Relaxed structures: CeCu2In

In CeCu2In, one Cu atom in 16 was replaced by Fe, Ag or Au. All runs used one cell of 32 atoms, in which the atoms and the lattice relaxed.

CeCu2In (Fm-3m), spin-polarized, relaxed in PBEsol:
{"group": "Fm-3m", "cell": {"a": 6.634}, "sites": [["Ce", "4a", 0, 0, 0], ["Cu", "8c", 0.25, 0.25, 0.25], ["In", "4b", 0, 0, 0.5]]}

Fe substituting for Cu in CeCu2In (Fm-3m), 1 in 16, spin-polarized, relaxed in PBEsol:
{"group": "F-43m", "cell": {"a": 13.257}, "sites": [["Ce", "16e", 0.1241, 0.1241, 0.1241], ["Ce", "16e", 0.1246, 0.1246, 0.6246], ["Cu", "4b", 0, 0, 0.5], ["Cu", "4c", 0.25, 0.25, 0.25], ["Cu", "4d", 0.25, 0.25, 0.75], ["Cu", "24f", 0, 0, 0.2476], ["Cu", "24g", 0.0004, 0.25, 0.75], ["Fe", "4a", 0, 0, 0], ["In", "16e", 0.1249, 0.1249, 0.8751], ["In", "16e", 0.1251, 0.1251, 0.3749]]}

Ag substituting for Cu in CeCu2In (Fm-3m), 1 in 16, spin-polarized, relaxed in PBEsol:
{"group": "F-43m", "cell": {"a": 13.32}, "sites": [["Ag", "4a", 0, 0, 0], ["Ce", "16e", 0.1243, 0.1243, 0.6243], ["Ce", "16e", 0.1283, 0.1283, 0.1283], ["Cu", "4b", 0, 0, 0.5], ["Cu", "4c", 0.25, 0.25, 0.25], ["Cu", "4d", 0.25, 0.25, 0.75], ["Cu", "24f", 0, 0, 0.2477], ["Cu", "24g", 0.0018, 0.25, 0.75], ["In", "16e", 0.1243, 0.1243, 0.3757], ["In", "16e", 0.1269, 0.1269, 0.8731]]}

Au substituting for Cu in CeCu2In (Fm-3m), 1 in 16, spin-polarized, relaxed in PBEsol:
{"group": "F-43m", "cell": {"a": 13.324}, "sites": [["Au", "4a", 0, 0, 0], ["Ce", "16e", 0.1244, 0.1244, 0.6244], ["Ce", "16e", 0.1272, 0.1272, 0.1272], ["Cu", "4b", 0, 0, 0.5], ["Cu", "4c", 0.25, 0.25, 0.25], ["Cu", "4d", 0.25, 0.25, 0.75], ["Cu", "24f", 0, 0, 0.2501], ["Cu", "24g", 0.0012, 0.25, 0.75], ["In", "16e", 0.1248, 0.1248, 0.3752], ["In", "16e", 0.1275, 0.1275, 0.8725]]}

Au substituting for Cu in CeCu2In (Fm-3m), 1 in 16, spin-polarized, relaxed in r2SCAN (doubtful):
{"group": "F-43m", "cell": {"a": 13.547}, "sites": [["Au", "4a", 0, 0, 0], ["Ce", "16e", 0.1246, 0.1246, 0.6246], ["Ce", "16e", 0.127, 0.127, 0.127], ["Cu", "4b", 0, 0, 0.5], ["Cu", "4c", 0.25, 0.25, 0.25], ["Cu", "4d", 0.25, 0.25, 0.75], ["Cu", "24f", 0, 0, 0.2509], ["Cu", "24g", 0.0014, 0.25, 0.75], ["In", "16e", 0.1248, 0.1248, 0.3752], ["In", "16e", 0.1274, 0.1274, 0.8726]]}
